Relaxed structures: RuPb3O6

One point defect at a time was put into RuPb3O6: O vacancy (site 1 of 4); Ru vacancy; H interstitial. The perfect cell has 40 atoms. Its lattice was held, and the atoms relaxed.

RuPb3O6 (Cmc21), spin-polarized, relaxed in rVV10:
{"group": "Cmc2_1", "cell": {"a": 9.531, "b": 12.565, "c": 6.134}, "sites": [["O", "4a", 0, 0.2901, 0.7615], ["O", "4a", 0, 0.4464, 0.1282], ["O", "8b", 0.153, 0.2474, 0.173], ["O", "8b", 0.156, 0.005, 0.7582], ["Pb", "4a", 0, 0.0987, 0.5007], ["Pb", "8b", 0.2074, 0.4079, 0.5141], ["Ru", "4a", 0, 0.307, 0.0488]]}

RuPb3O6 (Cmc21), spin-polarized, relaxed in r2SCAN+rVV10:
{"group": "Cmc2_1", "cell": {"a": 9.289, "b": 12.571, "c": 6.029}, "sites": [["O", "4a", 0, 0.2701, 0.7329], ["O", "4a", 0, 0.4393, 0.3995], ["O", "8b", 0.1545, 0.2411, 0.3227], ["O", "8b", 0.1593, 0.0078, 0.7416], ["Pb", "4a", 0, 0.0975, 0.9968], ["Pb", "8b", 0.2044, 0.4105, 0.9815], ["Ru", "4a", 0, 0.2991, 0.4493]]}

A neutral O vacancy (site 1 of 4) in RuPb3O6 (Cmc21), 40-atom cell, spin-polarized, relaxed in rVV10:
39
Lattice="9.5314 0 0 -4.7657 -6.2826 -6.1338 4.7657 6.2826 -6.1338" pbc="T T T"
O 4.766 -0.718 -11.541
O 1.526 -0.109 -10.596
O 8.005 -0.109 -10.596
Pb 9.531 1.238 -9.137
Pb 2.821 -1.149 -9.006
Pb 6.711 -1.149 -9.006
Ru 4.766 2.482 -8.921
O 4.766 0.684 -8.83
O -1.46 -3.146 -8.088
O 1.46 -3.146 -8.088
O 3.309 3.14 -8.072
O 6.223 3.14 -8.072
O 1.518 0.125 -7.582
O 8.014 0.125 -7.582
O 9.531 3.578 -7.58
O 4.766 -0.795 -6.446
Pb 0 -1.197 -6.059
Pb -1.957 -5.154 -5.977
Pb 1.957 -5.154 -5.977
Pb 2.814 1.154 -5.984
Pb 6.718 1.154 -5.984
Pb 4.766 5.03 -6.04
Ru 9.531 3.802 -5.814
Ru 4.766 -2.414 -5.675
O 3.224 -3.175 -5.177
O 6.307 -3.175 -5.177
O 8.061 3.073 -5.063
O 11.001 3.073 -5.063
O 0 -3.302 -4.495
O 1.478 -0.035 -4.472
O 8.053 -0.035 -4.472
O 4.766 2.77 -4.485
Pb 9.531 1.241 -2.952
Pb 2.778 -1.193 -2.923
Pb 6.753 -1.193 -2.923
Ru 4.766 2.427 -2.738
O 4.766 0.622 -2.492
O 1.503 0.061 -1.422
O 8.028 0.061 -1.422

A neutral O vacancy (site 1 of 4) in RuPb3O6 (Cmc21), 40-atom cell, spin-polarized, relaxed in r2SCAN+rVV10:
39
Lattice="9.2886 0 0 -4.6443 -6.2855 -6.029 4.6443 6.2855 -6.029" pbc="T T T"
O 1.497 -0.095 -10.42
O 7.792 -0.095 -10.42
Pb 9.289 1.243 -8.974
Pb 2.76 -1.124 -8.845
Pb 6.529 -1.124 -8.845
O 4.644 0.754 -8.77
Ru 4.644 2.53 -8.706
O -1.443 -3.126 -7.933
O 1.443 -3.126 -7.933
O 3.202 3.168 -7.875
O 6.086 3.168 -7.875
O 9.289 3.497 -7.451
O 1.508 0.153 -7.449
O 7.78 0.153 -7.449
O 4.644 -0.933 -6.438
Pb -1.872 -5.179 -5.858
Pb 1.872 -5.179 -5.858
Pb 0 -1.176 -5.937
Pb 2.78 1.111 -5.855
Pb 6.509 1.111 -5.855
Pb 4.644 5.066 -5.912
Ru 9.289 3.712 -5.712
Ru 4.644 -2.505 -5.624
O 9.289 5.446 -5.325
O 3.123 -3.256 -5.127
O 6.166 -3.256 -5.127
O 7.836 2.968 -5.003
O 10.742 2.968 -5.003
O 1.436 -0.037 -4.393
O 7.853 -0.037 -4.393
O 4.644 2.985 -4.362
O 0 -3.1 -4.304
Pb 2.707 -1.17 -2.869
Pb 6.582 -1.17 -2.869
Pb 9.289 1.243 -2.889
Ru 4.644 2.477 -2.681
O 4.644 0.682 -2.62
O 1.498 0.087 -1.404
O 7.791 0.087 -1.404

A neutral H interstitial in RuPb3O6 (Cmc21), 40-atom cell, spin-polarized, relaxed in rVV10:
41
Lattice="9.5314 0 0 -4.7657 -6.2826 -6.1338 4.7657 6.2826 -6.1338" pbc="T T T"
O 1.751 -0.608 -10.806
O 8.113 -0.102 -10.654
Pb 6.82 -1.226 -9.056
Pb 9.525 1.215 -9.082
Ru 4.664 2.476 -8.914
Pb 2.955 -1.181 -8.808
O 4.758 0.752 -8.334
O 6.121 3.256 -8.152
O 3.231 3.265 -8.142
O -1.461 -3.127 -8.028
O 1.569 -3.104 -8.029
O 1.493 0.075 -7.585
O 8.066 0.141 -7.603
O 9.534 3.445 -7.602
O 4.831 -2.722 -7.46
Pb -1.898 -5.011 -6.289
Pb 4.579 5.012 -6.245
Pb 6.695 1.245 -6.061
Pb 1.964 -5.058 -5.965
Pb -0.062 -1.209 -6.039
Pb 2.775 1.2 -5.96
Ru 9.548 3.866 -5.865
Ru 4.811 -2.439 -5.697
O 9.607 5.643 -5.552
O 4.76 -0.652 -5.333
O 8.014 3.241 -5.109
H 6.959 4.889 -5.076
O 10.938 3.093 -5
O 3.343 -3.154 -4.915
O 6.265 -3.178 -4.937
O -0.084 -3.669 -4.551
O 1.448 -0.047 -4.512
O 7.956 -0.008 -4.528
O 4.765 2.551 -4.518
Pb 9.461 1.296 -3.032
Pb 2.738 -1.114 -2.933
Pb 6.588 -1.016 -2.943
Ru 4.866 2.553 -2.751
O 4.605 0.823 -2.037
O 1.357 0.091 -1.477
O 7.947 0.145 -1.475
